Relaxed structures: SrAgIn

In SrAgIn, every Ag atom was replaced by Cu, Pd or Cd. Each began in the structure of SrAgIn, and the atoms and the lattice relaxed within its symmetry.

SrAgIn (C2/m), relaxed in PBEsol (our DFT code):
{"group": "C2/m", "cell": {"a": 10.963, "b": 4.89, "c": 7.828, "beta": 130.62}, "sites": [["Ag", "4i", 0.157, 0.5, 0.7152], ["In", "4i", 0.1727, 0.5, 0.1032], ["Sr", "4i", 0.0566, 0, 0.3095]]}

SrAgIn (C2/m), relaxed in r2SCAN+SOC (our DFT code):
{"group": "C2/m", "cell": {"a": 11.178, "b": 4.985, "c": 8.02, "beta": 132.1}, "sites": [["Ag", "4i", 0.1623, 0.5, 0.7237], ["In", "4i", 0.1704, 0.5, 0.1072], ["Sr", "4i", 0.0525, 0, 0.3065]]}

SrAgIn (C2/m), relaxed in HSE06 (our DFT code):
{"group": "C2/m", "cell": {"a": 11.286, "b": 5.046, "c": 8.096, "beta": 132.43}, "sites": [["Ag", "4i", 0.1654, 0.5, 0.7296], ["In", "4i", 0.1696, 0.5, 0.1096], ["Sr", "4i", 0.0507, 0, 0.3043]]}

SrAgIn (C2/m), relaxed in HISS (our DFT code):
{"group": "C2/m", "cell": {"a": 11.293, "b": 5.059, "c": 8.116, "beta": 132.77}, "sites": [["Ag", "4i", 0.168, 0.5, 0.7344], ["In", "4i", 0.1689, 0.5, 0.1111], ["Sr", "4i", 0.0496, 0, 0.3032]]}

SrAgIn (C2/m), relaxed in vdW-DF-cx (SIESTA):
{"group": "C2/m", "cell": {"a": 11.093, "b": 4.94, "c": 7.849, "beta": 131.1}, "sites": [["Ag", "4i", 0.1582, 0.5, 0.7136], ["In", "4i", 0.1707, 0.5, 0.1061], ["Sr", "4i", 0.0534, 0, 0.3071]]}

SrCuIn (C2/m), relaxed in PBEsol (our DFT code) (doubtful: two programs disagree under PBEsol):
{"group": "C2/m", "cell": {"a": 10.989, "b": 4.4, "c": 7.497, "beta": 126.07}, "sites": [["Cu", "4i", 0.1288, 0.5, 0.6804], ["In", "4i", 0.1985, 0.5, 0.0974], ["Sr", "4i", 0.0716, 0, 0.3154]]}

SrCuIn (C2/m), relaxed in r2SCAN+SOC (our DFT code):
{"group": "C2/m", "cell": {"a": 11.434, "b": 4.382, "c": 7.542, "beta": 125.78}, "sites": [["Cu", "4i", 0.1253, 0.5, 0.679], ["In", "4i", 0.2079, 0.5, 0.1029], ["Sr", "4i", 0.0719, 0, 0.3117]]}

SrCuIn (C2/m), relaxed in HSE06 (our DFT code):
{"group": "C2/m", "cell": {"a": 11.524, "b": 4.391, "c": 7.607, "beta": 124.87}, "sites": [["Cu", "4i", 0.1269, 0.5, 0.6795], ["In", "4i", 0.2065, 0.5, 0.1009], ["Sr", "4i", 0.072, 0, 0.3112]]}

SrCuIn (C2/m), relaxed in HISS (our DFT code):
{"group": "C2/m", "cell": {"a": 11.552, "b": 4.377, "c": 7.583, "beta": 124.6}, "sites": [["Cu", "4i", 0.1263, 0.5, 0.68], ["In", "4i", 0.2087, 0.5, 0.1014], ["Sr", "4i", 0.0723, 0, 0.3102]]}

SrCuIn (C2/m), relaxed in vdW-DF-cx (SIESTA) (doubtful: it relaxed to a cell whose proportions differ from the given one's by over 8%):
{"group": "C2/m", "cell": {"a": 10.758, "b": 4.55, "c": 7.556, "beta": 127.21}, "sites": [["Cu", "4i", 0.1328, 0.5, 0.6817], ["In", "4i", 0.1879, 0.5, 0.0963], ["Sr", "4i", 0.0685, 0, 0.316]]}

SrPdIn (C2/m), relaxed in PBEsol (our DFT code):
{"group": "C2/m", "cell": {"a": 10.844, "b": 4.521, "c": 7.564, "beta": 126.48}, "sites": [["In", "4i", 0.1862, 0.5, 0.0919], ["Pd", "4i", 0.1461, 0.5, 0.6949], ["Sr", "4i", 0.0687, 0, 0.3211]]}

SrPdIn (C2/m), relaxed in r2SCAN+SOC (our DFT code):
{"group": "C2/m", "cell": {"a": 11.067, "b": 4.558, "c": 7.642, "beta": 126.67}, "sites": [["In", "4i", 0.19, 0.5, 0.095], ["Pd", "4i", 0.1462, 0.5, 0.6964], ["Sr", "4i", 0.0682, 0, 0.319]]}

SrPdIn (C2/m), relaxed in HSE06 (our DFT code):
{"group": "C2/m", "cell": {"a": 10.971, "b": 4.609, "c": 7.681, "beta": 126.41}, "sites": [["In", "4i", 0.1883, 0.5, 0.0946], ["Pd", "4i", 0.1492, 0.5, 0.7005], ["Sr", "4i", 0.0681, 0, 0.3202]]}

SrPdIn (C2/m), relaxed in HISS (our DFT code):
{"group": "C2/m", "cell": {"a": 10.913, "b": 4.624, "c": 7.667, "beta": 126.24}, "sites": [["In", "4i", 0.1883, 0.5, 0.0948], ["Pd", "4i", 0.1513, 0.5, 0.7031], ["Sr", "4i", 0.0677, 0, 0.3196]]}

SrPdIn (C2/m), relaxed in vdW-DF-cx (SIESTA):
{"group": "C2/m", "cell": {"a": 10.867, "b": 4.549, "c": 7.582, "beta": 126.55}, "sites": [["In", "4i", 0.1829, 0.5, 0.0921], ["Pd", "4i", 0.146, 0.5, 0.6923], ["Sr", "4i", 0.0675, 0, 0.3212]]}

SrCdIn (C2/m), relaxed in PBEsol (our DFT code) (doubtful: two programs disagree under PBEsol):
{"group": "C2/m", "cell": {"a": 11.611, "b": 4.98, "c": 7.926, "beta": 132.47}, "sites": [["Cd", "4i", 0.163, 0.5, 0.7147], ["In", "4i", 0.1645, 0.5, 0.112], ["Sr", "4i", 0.0404, 0, 0.2931]]}

SrCdIn (C2/m), relaxed in r2SCAN+SOC (our DFT code):
{"group": "C2/m", "cell": {"a": 11.788, "b": 5.024, "c": 8.058, "beta": 132.68}, "sites": [["Cd", "4i", 0.1638, 0.5, 0.7157], ["In", "4i", 0.1639, 0.5, 0.1133], ["Sr", "4i", 0.039, 0, 0.2917]]}

SrCdIn (C2/m), relaxed in HSE06 (our DFT code):
{"group": "C2/m", "cell": {"a": 11.829, "b": 5.058, "c": 8.068, "beta": 132.35}, "sites": [["Cd", "4i", 0.1641, 0.5, 0.7137], ["In", "4i", 0.1637, 0.5, 0.1159], ["Sr", "4i", 0.0373, 0, 0.2898]]}

SrCdIn (C2/m), relaxed in HISS (our DFT code):
{"group": "C2/m", "cell": {"a": 11.806, "b": 5.046, "c": 8.062, "beta": 132.42}, "sites": [["Cd", "4i", 0.1645, 0.5, 0.7143], ["In", "4i", 0.1635, 0.5, 0.1163], ["Sr", "4i", 0.0368, 0, 0.2894]]}

SrCdIn (C2/m), relaxed in vdW-DF-cx (SIESTA):
{"group": "C2/m", "cell": {"a": 11.644, "b": 5.02, "c": 7.9, "beta": 132.26}, "sites": [["Cd", "4i", 0.1625, 0.5, 0.7114], ["In", "4i", 0.1646, 0.5, 0.114], ["Sr", "4i", 0.0389, 0, 0.2915]]}

SrCuIn (C2/m), held on the lattice of SrAgIn, relaxed in r2SCAN (our DFT code):
{"group": "C2/m", "cell": {"a": 11.175, "b": 4.985, "c": 8.02, "beta": 132.0}, "sites": [["Cu", "4i", 0.1427, 0.5, 0.7067], ["In", "4i", 0.1816, 0.5, 0.0964], ["Sr", "4i", 0.0623, 0, 0.3142]]}

SrCuIn (C2/m), held on the lattice of SrAgIn, relaxed in PBEsol (our DFT code):
{"group": "C2/m", "cell": {"a": 10.963, "b": 4.89, "c": 7.829, "beta": 130.62}, "sites": [["Cu", "4i", 0.1387, 0.5, 0.6998], ["In", "4i", 0.1846, 0.5, 0.0948], ["Sr", "4i", 0.0661, 0, 0.3164]]}

SrCuIn (C2/m), held on the lattice of SrAgIn, relaxed in r2SCAN+SOC (our DFT code):
{"group": "C2/m", "cell": {"a": 11.178, "b": 4.985, "c": 8.02, "beta": 132.09}, "sites": [["Cu", "4i", 0.1436, 0.5, 0.7077], ["In", "4i", 0.1814, 0.5, 0.0967], ["Sr", "4i", 0.0619, 0, 0.3138]]}

SrCuIn (C2/m), held on the lattice of SrAgIn, relaxed in HSE06 (our DFT code):
{"group": "C2/m", "cell": {"a": 11.29, "b": 5.047, "c": 8.095, "beta": 132.46}, "sites": [["Cu", "4i", 0.1933, 0.5, 0.7771], ["In", "4i", 0.1726, 0.5, 0.1111], ["Sr", "4i", 0.0488, 0, 0.3023]]}

SrCuIn (C2/m), held on the lattice of SrAgIn, relaxed in HISS (our DFT code):
{"group": "C2/m", "cell": {"a": 11.297, "b": 5.059, "c": 8.116, "beta": 132.78}, "sites": [["Cu", "4i", 0.1974, 0.5, 0.7839], ["In", "4i", 0.172, 0.5, 0.1127], ["Sr", "4i", 0.0477, 0, 0.3009]]}

SrCuIn (C2/m), held on the lattice of SrAgIn, relaxed in vdW-DF-cx (SIESTA):
{"group": "C2/m", "cell": {"a": 11.094, "b": 4.941, "c": 7.851, "beta": 131.11}, "sites": [["Cu", "4i", 0.1412, 0.5, 0.697], ["In", "4i", 0.1806, 0.5, 0.0991], ["Sr", "4i", 0.061, 0, 0.3117]]}
